Computed properties of CuPt2AgAl4 (Cmmm)

This crystal was modelled from RuPt2NiAl4 (Cmmm; itself made from RuAl by substitution) by replacing Ru by Cu, then replacing Ni by Ag.

We optimised the atoms and lattice with plane-wave r2SCAN in VASP, keeping the symmetry.

Computing times, on virtual CPUs of a shared Intel Xeon server
Method | k-points | One run
r2SCAN (VASP) | 8×8×13 | 3.5 min on 12 CPUs
LAK (VASP) | 8×8×13 | 7.9 min on 6 CPUs
One run is the wall time to compute the 8-atom cell from scratch, at fixed geometry with those k-points, plus any analysis of its bands, orbitals and charges, which differs between methods.

The density of states is a broadened average over interpolated bands, and can be 20% or more from the value at the Fermi level itself.

The crystal is orthorhombic (Cmmm). Its primitive cell in POSCAR format:
CuPt2AgAl4
1.0
0 3.3081 -5.9086
0 3.3081 5.9086
2.9578 0 0
Al Ag Cu Pt
4 1 1 2
Direct
0.6016 0.856 0
0.144 0.3984 0
0.3984 0.144 0
0.856 0.6016 0
0 0 0.5
0.5 0.5 0.5
0.7577 0.2423 0.5
0.2423 0.7577 0.5

Property | r2SCAN
Formation energy (eV/atom) | −0.567
Volume per atom (Å³) | 14.45
Density of states at E_F (states/eV per atom) | 0.24

It has no band gap in r2SCAN. The machine-learned potential SevenNet-0 has no result, as it relaxes the parent to another structure. The force field EAM has no result, as it relaxes the crystal to another structure.